Relaxed structures: Sr2CaO3

One point defect at a time was put into strained Sr2CaO3: O vacancy (next to 6 Sr); Ca vacancy; Ca-on-Sr antisite. The perfect cell has 24 atoms. Its lattice was held, and the atoms relaxed.

A neutral O vacancy (next to 6 Sr) in Sr2CaO3 (P-3m1), under -2.4% of biaxial strain in the (0001) plane ({111} on the underlying cubic axes), 24-atom cell, relaxed in PBE (VASP):
{"group": "P-3m1", "cell": {"a": 7.017, "c": 8.944}, "sites": [["Ca", "1b", 0, 0, 0.5], ["Ca", "3f", 0, 0.5, 0.5], ["O", "2d", "1/3", "2/3", 0.3483], ["O", "3e", 0, 0.5, 0], ["O", "6i", 0.1669, 0.3338, 0.6534], ["Sr", "2d", "1/3", "2/3", 0.8288], ["Sr", "6i", 0.1687, 0.3374, 0.1766]]}

A neutral Ca vacancy in Sr2CaO3 (P-3m1), under -2.4% of biaxial strain in the (0001) plane ({111} on the underlying cubic axes), 24-atom cell, spin-polarized, relaxed in PBE (VASP):
{"group": "P-3m1", "cell": {"a": 7.017, "c": 8.944}, "sites": [["Ca", "3f", 0, 0.5, 0.5], ["O", "1a", 0, 0, 0], ["O", "2d", "1/3", "2/3", 0.3455], ["O", "3e", 0, 0.5, 0], ["O", "6i", 0.1803, 0.3606, 0.6652], ["Sr", "2d", "1/3", "2/3", 0.8401], ["Sr", "6i", 0.1639, 0.3278, 0.1811]]}

A neutral Ca-on-Sr antisite in Sr2CaO3 (P-3m1), under -2.4% of biaxial strain in the (0001) plane ({111} on the underlying cubic axes), 24-atom cell, relaxed in PBE (VASP):
{"group": "P3m1", "cell": {"a": 7.017, "c": 8.944}, "sites": [["Ca", "1a", 0, 0, 0.1724], ["Ca", "1b", "1/3", "2/3", 0.5013], ["Ca", "3d", 0.3312, 0.1656, 0.4976], ["O", "1a", 0, 0, 0.6542], ["O", "1b", "1/3", "2/3", 0.9989], ["O", "1c", "2/3", "1/3", 0.3466], ["O", "3d", 0.0006, 0.5003, 0.6543], ["O", "3d", 0.1627, 0.3254, 0.3412], ["O", "3d", 0.3263, 0.1631, 0.0046], ["Sr", "1c", "2/3", "1/3", 0.8268], ["Sr", "3d", 0.1659, 0.3318, 0.8293], ["Sr", "3d", 0.5, 0, 0.173]]}
